Relaxed structures: CoPtGeSi

Films of CoPtGeSi were cut with (001) or (100) faces. Each has the bulk's composition, and bare surfaces. Indices refer to the conventional cell of the ordered crystal (P21). The in-plane lattice was held at the bulk's, and all atoms relaxed.

The (100) surface of CoPtGeSi (P21), 8.9 Å film, relaxed in PBEsol (GPAW):
16
Lattice="4.4415 0 0 0 5.5022 0 0 0 20.9656" pbc="T T F"
Ge 2.793 3.711 6.74
Si 3.827 0.711 7.288
Pt 0.557 2.852 7.535
Co 1.623 0.095 7.705
Co 3.824 4.788 9.161
Pt 2.864 2.109 9.291
Si 1.596 4.092 9.401
Ge 0.682 1.148 9.688
Ge 2.903 5.435 11.278
Si 3.817 2.491 11.564
Pt 0.643 4.473 11.674
Co 1.603 1.795 11.804
Co 3.844 0.986 13.261
Pt 2.778 3.73 13.43
Si 1.606 0.369 13.678
Ge 0.573 2.872 14.226
